Magnetic moments of Hf4MnAs (P4/mcc)

The starting structure is that of Hf4FeP (P4/mcc), with Fe replaced by Mn, and P replaced by As.

VASP relaxed the atoms and the lattice in PBE, with PBE PAW potentials (Mn_pv, As, Hf_pv), a 520 eV cutoff, Gaussian smearing of 0.1 eV and 4×4×5 k-points along the computed cell's own vectors. The spins are collinear and spin–orbit coupling is left out, so no moment has an orbital part. An atom's moment is the part within a sphere round it, so the atoms' moments needn't add up to the cell's.

Computing times, on virtual CPUs of a shared server
Method | k-points | Work | Runs | Total CPU time
PBE (VASP) | 4×4×5 | 1 cell of 12 atoms, relaxed | 11 | 6 h
A total includes any relaxation, mostly from another method's geometry, and further runs for band edges, spin states, other properties or references, whose cells and meshes can differ.

The PBE formation energy is against the pure elements, each relaxed by the same method, and has no fitted corrections. In a test on known compounds, such values lay typically 0.05 eV per atom from measured enthalpies, and over 0.18 in one case of ten. It doesn't show whether the crystal is stable against other compounds.

The crystal is tetragonal (P4/mcc). Its 12-atom cell in fractional coordinates:
a, b, c = 6.373, 6.373, 5.713 Å; α, β, γ = 90°, 90°, 90°
Mn 0 0 0.25
Mn 0 0 0.75
As 0.5 0.5 0.25
As 0.5 0.5 0.75
Hf 0.6873 0.1552 0.5
Hf 0.3127 0.8448 0.5
Hf 0.8448 0.6873 0.5
Hf 0.1552 0.3127 0.5
Hf 0.3127 0.1552 0
Hf 0.6873 0.8448 0
Hf 0.1552 0.6873 0
Hf 0.8448 0.3127 0

Spin moments in μB, in the same order of atoms:
PBE: 0.00 0.00 0.00 0.00 0.00 0.00 0.00 0.00 0.00 0.00 0.00 0.00

Property | Method and value
Net spin moment of the 12-atom cell | PBE gives 0.00 μB
Formation energy | PBE gives −0.422 eV/atom
Volume | PBE gives 19.34 Å³ per atom

In PBE the state given has no atom with a moment of 0.1 μB or more, and no gap or one of under 0.1 eV. Its spins started with sizes of 4 μB on Mn. The crystal was first relaxed from a start with parallel spins, and two other patterns of signs were then tried at that geometry. Both ended with much the same moments as the first. An order that wasn't tried may lie lower. The relaxation kept the symmetry of the atoms and their starting spins. Any distortions of under 0.02 Å were then averaged out.